Relaxed structures: VNbO4

The crystal structure of VNbO4 was changed from Pc to Cmmm, P21/c or I-4m2. The composition was held, and the atoms and the lattice relaxed within each structure's symmetry.

VNbO4 (Pc), spin-polarized, relaxed in PBE (SIESTA):
{"group": "Pc", "cell": {"a": 5.601, "b": 4.741, "c": 5.609, "beta": 115.27}, "sites": [["Nb", "2a", 0.7618, 0.2621, 0.2676], ["O", "2a", 0.0949, 0.4549, 0.3897], ["O", "2a", 0.3964, 0.0503, 0.0957], ["O", "2a", 0.5958, 0.4444, 0.8987], ["O", "2a", 0.8941, 0.0457, 0.5954], ["V", "2a", 0.2569, 0.2334, 0.7529]]}

VNbO4 (Pbcn), spin-polarized, relaxed in PBE (SIESTA):
{"group": "Pbcn", "cell": {"a": 4.608, "b": 11.645, "c": 4.886}, "sites": [["Nb", "4c", 0, 0.177, 0.75], ["O", "8d", 0.2276, 0.3117, 0.9247], ["O", "8d", 0.2443, 0.4371, 0.4183], ["V", "4c", 0, 0.4397, 0.75]]}
